Tetragonal AgCd2BO4 from first principles

AgCd2BO4 was built from AgZn2BO4 (I-42m) by replacing Zn by Cd.

Method
Structure relaxed by r2SCAN in our DFT code. Relaxed separately: the hybrid HSE06 (our DFT code), PBEsol (our DFT code) and the machine-learned potential PET-OMat-S.

Computing times, on virtual CPUs of a shared AMD EPYC server
Method | k-points | One run
r2SCAN (our DFT code) | 11×11×11 | 94 s on 1 CPU
PBEsol (our DFT code) | 11×11×11 | 57 s on 1 CPU
LAK (VASP) | 11×11×11 | not given
TASK (VASP) | 11×11×11 | not given
HSE12 (VASP) | 3×3×3 | not given
HSE06 (our DFT code) | 3×3×3 | 30 s on 1 CPU
PET-OMat-S | n/a | under 1 s on 1 CPU
One run is the wall time to compute the 8-atom cell from scratch, at fixed geometry with those k-points, plus any analysis of its bands, orbitals and charges, which differs between methods. Semilocal runs correct the energies, forces and stresses of HSE12 (VASP) and HSE06 (our DFT code) for a coarse k-mesh, and a single run's time leaves them out.

The HSE06 k-mesh is coarse, which can put its gap about 0.05 eV off. The density of states is a broadened average over interpolated bands, and can be 20% or more from the value at the Fermi level itself.

Structure
The crystal is tetragonal (I-42m). Its primitive cell in extended XYZ format, in Å:
8
Lattice="-2.4856 2.4856 4.0308 2.4856 -2.4856 4.0308 2.4856 2.4856 -4.0308" pbc="T T T"
B 0 0 4.031
O 0.872 -0.872 3.197
O 1.614 1.614 0.834
O -0.872 0.872 3.197
O 0.872 0.872 4.864
Cd 2.486 0 2.015
Cd 0 2.486 2.015
Ag 0 0 0

Properties
Band gap (eV): r2SCAN gives 0.32, HSE06 gives 1.40, PBEsol gives 0.00
Formation energy (eV/atom): r2SCAN gives −1.422, HSE06 gives −1.299, PBEsol gives −1.284
Volume per atom (Å³): r2SCAN gives 12.45, HSE06 gives 12.48, PBEsol gives 12.32, PET-OMat-S gives 12.96
Bulk modulus (GPa): PBEsol gives 136, PET-OMat-S gives 117
Density of states at E_F (states/eV per atom): PBEsol gives 0.12
Shear modulus (GPa): PBEsol gives 24, PET-OMat-S gives 26
Debye temperature from elasticity (K): PBEsol gives 275, PET-OMat-S gives 288

In r2SCAN the valence edge is mainly O p and Ag d; the conduction edge is mainly Cd s, Ag s and O s. The hybrid HSE12 in the program VASP disagrees on the band gap, giving 1.89 eV.

Stability
At 0 K, r2SCAN finds no imaginary vibration at the zone centre.